Relaxed structures: Hf2S2SeTe

In Hf2S2SeTe, one Hf atom in 8 (next to 2 S, 2 Se and 2 Te) was replaced by Y, Nb or In. All runs used one cell of 24 atoms, in which the atoms and the lattice relaxed.

Y substituting for Hf (next to 2 S, 2 Se and 2 Te) in Hf2S2SeTe (Pm), 1 in 8, relaxed in r2SCAN+D3(BJ) (VASP):
24
Lattice="-6.2428 0 -6.3995 6.5828 0 -6.7223 -6.4128 -7.3868 0.1614" pbc="T T T"
S -1.069 -1.813 -11.013
Hf 0.204 -3.697 -9.813
Hf -6.179 -7.377 -9.639
Hf -6.179 -3.703 -9.639
S 1.558 -1.867 -8.682
S -4.822 -5.54 -8.511
S -4.855 -1.826 -8.521
Se 4.895 -0.139 -7.97
Se -1.518 -3.554 -7.809
Se -7.841 -7.361 -7.508
Se -7.841 -3.719 -7.508
Y -0.036 -5.54 -6.584
Hf 0.073 -1.838 -6.623
Hf -6.339 -1.855 -6.461
Hf -6.293 -5.54 -6.432
Te 2.008 -3.643 -5.357
Te 1.999 -0.015 -5.418
Te -4.414 -3.679 -5.257
Te -4.405 -0.051 -5.196
S -1.239 -1.881 -4.452
S -7.669 -5.54 -4.303
S -1.334 -5.54 -4.234
Hf -6.379 -7.383 -3.09
S -5.031 -5.54 -2.066

Y substituting for Hf (next to 2 S, 2 Se and 2 Te) in Hf2S2SeTe (Pm), 1 in 8, relaxed in rev-vdW-DF2 (VASP):
24
Lattice="-6.2079 0 -6.3886 6.5241 0 -6.6894 -6.366 -7.3618 0.1504" pbc="T T T"
S -1.112 -1.806 -10.973
Hf 0.189 -3.684 -9.778
Hf -6.15 -7.352 -9.616
Hf -6.15 -3.69 -9.616
S 1.569 -1.861 -8.656
S -4.766 -5.521 -8.496
S -4.797 -1.82 -8.506
Se 4.81 -0.136 -7.933
Se -1.556 -3.544 -7.782
Se -7.838 -7.335 -7.495
Se -7.838 -3.708 -7.495
Y -0.048 -5.521 -6.561
Hf 0.063 -1.828 -6.598
Hf -6.258 -5.521 -6.419
Hf -6.303 -1.852 -6.448
Te 2.011 -0.015 -5.404
Te -4.355 -3.666 -5.253
Te 2.017 -3.637 -5.344
Te -4.349 -0.044 -5.194
S -1.27 -1.875 -4.434
S -7.65 -5.521 -4.296
S -1.364 -5.521 -4.221
Hf -6.335 -7.359 -3.089
S -4.961 -5.521 -2.064

Nb substituting for Hf (next to 2 S, 2 Se and 2 Te) in Hf2S2SeTe (Pm), 1 in 8, spin-polarized, relaxed in r2SCAN+D3(BJ) (VASP):
24
Lattice="-6.1748 0 -6.2338 6.5582 0 -6.5949 -6.3665 -7.3514 0.1806" pbc="T T T"
S -1.08 -1.844 -10.748
Hf 0.251 -3.688 -9.554
Hf -6.131 -7.346 -9.444
S 1.593 -1.839 -8.496
S -4.778 -5.514 -8.336
S -4.774 -1.837 -8.315
Se -1.435 -7.317 -7.518
Se -1.435 -3.71 -7.518
Se -1.437 -0.004 -7.537
Se -7.803 -3.671 -7.356
Nb 0.158 -5.514 -6.425
Hf 0.096 -1.857 -6.447
Hf -6.262 -5.514 -6.269
Hf -6.27 -1.818 -6.267
Te 2.004 -3.684 -5.301
Te 1.988 -0.002 -5.297
Te -4.379 -3.674 -5.116
Te -10.729 -7.343 -4.939
S -1.263 -5.514 -4.361
S -1.272 -1.832 -4.333
S -7.633 -5.514 -4.14
Hf 0.044 -3.681 -3.211
Hf -6.307 -7.339 -2.959
S -4.942 -5.514 -1.891

Nb substituting for Hf (next to 2 S, 2 Se and 2 Te) in Hf2S2SeTe (Pm), 1 in 8, spin-polarized, relaxed in rev-vdW-DF2 (VASP) (doubtful):
24
Lattice="-6.1515 0 -6.2124 6.4871 0 -6.5263 -6.3193 -7.2859 0.1569" pbc="T T T"
S -1.155 -1.827 -10.667
Hf 0.21 -3.65 -9.5
Hf 0.202 -0.001 -9.536
S 1.602 -1.822 -8.441
S -4.725 -5.464 -8.302
S -4.717 -1.82 -8.284
Se -1.499 -7.236 -7.464
Se -1.499 -3.693 -7.464
Se -1.507 -0.01 -7.489
Se -7.827 -3.632 -7.333
Nb 0.142 -5.464 -6.38
Hf 0.079 -1.859 -6.398
Hf -6.243 -5.464 -6.248
Hf -6.241 -1.784 -6.241
Te 2.014 -3.658 -5.267
Te -4.32 -7.283 -5.103
Te -4.32 -3.646 -5.103
Te -10.624 -7.271 -4.953
S -1.299 -5.464 -4.36
S -1.323 -1.816 -4.297
S -7.638 -5.464 -4.131
Hf 0.034 -3.642 -3.167
Hf -6.277 -7.279 -2.973
S -4.874 -5.464 -1.882

In substituting for Hf (next to 2 S, 2 Se and 2 Te) in Hf2S2SeTe (Pm), 1 in 8, relaxed in r2SCAN+D3(BJ) (VASP):
24
Lattice="-6.2432 0 -6.3644 6.6121 0 -6.7133 -6.4277 -7.3412 0.1744" pbc="T T T"
S -1.071 -1.818 -10.973
Hf 0.239 -3.686 -9.774
Hf -6.229 -7.325 -9.587
S 1.562 -1.85 -8.647
S -4.849 -5.506 -8.474
S -4.866 -1.821 -8.473
Se 4.963 -0.012 -7.906
Se -1.464 -3.658 -7.732
Se -7.866 -7.334 -7.469
Se -7.866 -3.678 -7.469
In 0.181 -5.506 -6.569
Hf 0.059 -1.872 -6.6
Hf -6.31 -5.506 -6.391
Hf -6.369 -1.799 -6.425
Te 2.002 -0.017 -5.411
Te 2.017 -3.597 -5.333
Te -4.426 -3.653 -5.236
Te -4.411 -0.074 -5.159
S -1.256 -1.852 -4.434
S -7.687 -5.506 -4.27
S -1.307 -5.506 -4.31
Hf 0.014 -3.687 -3.222
Hf -6.373 -7.326 -3.06
S -4.964 -5.506 -2.089

In substituting for Hf (next to 2 S, 2 Se and 2 Te) in Hf2S2SeTe (Pm), 1 in 8, relaxed in rev-vdW-DF2 (VASP):
24
Lattice="-6.2027 0 -6.3662 6.5473 0 -6.6936 -6.375 -7.3235 0.1637" pbc="T T T"
S -1.111 -1.811 -10.957
Hf 0.222 -3.675 -9.761
Hf -6.197 -7.306 -9.577
S 1.572 -1.848 -8.638
S -4.789 -5.493 -8.474
S -4.803 -1.814 -8.474
Se 4.868 -0.019 -7.893
Se -1.507 -3.642 -7.729
Se -7.857 -7.315 -7.465
Se -7.857 -3.67 -7.465
In 0.177 -5.493 -6.564
Hf 0.048 -1.859 -6.59
Hf -6.269 -5.493 -6.389
Hf -6.327 -1.802 -6.426
Te 2.014 -0.017 -5.411
Te 2.026 -3.58 -5.32
Te -4.361 -3.645 -5.247
Te -4.349 -0.082 -5.156
S -1.284 -1.851 -4.427
S -7.662 -5.493 -4.273
S -1.343 -5.493 -4.282
Hf 0.006 -3.679 -3.211
Hf -6.325 -7.31 -3.067
S -4.881 -5.493 -2.122
